Relaxed structures: Ni3TeO6

In Ni3TeO6, every Ni atom was replaced by Fe, Co or Pt. Each began in the structure of Ni3TeO6, and the atoms and the lattice relaxed within its symmetry.

Fe3TeO6 (R3), spin-polarized, relaxed in PBEsol (GPAW):
{"group": "R3", "cell": {"a": 5.229, "c": 13.824}, "sites": [["Fe", "3a", 0, 0, 0.4937], ["Fe", "3a", 0, 0, 0.7806], ["Fe", "3a", 0, 0, 0.991], ["O", "9b", 0.0349, 0.3591, 0.0523], ["O", "9b", 0.0567, 0.6944, 0.5548], ["Te", "3a", 0, 0, 0.2821]]}

Pt3TeO6 (R3), unstable to distortion according to a learned potential, relaxed in PBEsol (GPAW):
{"group": "R3", "cell": {"a": 5.103, "c": 17.202}, "sites": [["O", "9b", 0.0048, 0.379, 0.9323], ["O", "9b", 0.0065, 0.6678, 0.1298], ["Pt", "3a", 0, 0, 0.1972], ["Pt", "3a", 0, 0, 0.5308], ["Pt", "3a", 0, 0, 0.9898], ["Te", "3a", 0, 0, 0.7276]]}

Pt3TeO6 (R3), held on the lattice of Ni3TeO6, relaxed in PBEsol (GPAW):
{"group": "R3", "cell": {"a": 5.064, "c": 13.732}, "sites": [["O", "9b", 0.0131, 0.405, 0.0428], ["O", "9b", 0.0703, 0.7254, 0.5602], ["Pt", "3a", 0, 0, 0.0517], ["Pt", "3a", 0, 0, 0.4707], ["Pt", "3a", 0, 0, 0.796], ["Te", "3a", 0, 0, 0.2409]]}
